Relaxed structures: HfSSe

In HfSSe, every Hf atom was replaced by Ti, Zr, Sn or Ta. Each began in the structure of HfSSe, and the atoms and the lattice relaxed within its symmetry.

TaSSe (P3m1), relaxed in PBE+D3(BJ):
{"group": "P3m1", "cell": {"a": 3.385, "c": 5.963}, "sites": [["S", "1a", 0, 0, 0.7363], ["Se", "1c", "2/3", "1/3", 0.2747], ["Ta", "1b", "1/3", "2/3", 0.9891]]}

TaSSe (P3m1), held on the lattice of HfSSe, relaxed in PBE+D3(BJ):
{"group": "P3m1", "cell": {"a": 3.662, "c": 5.933}, "sites": [["S", "1a", 0, 0, 0.7555], ["Se", "1c", "2/3", "1/3", 0.2566], ["Ta", "1b", "1/3", "2/3", 0.9879]]}
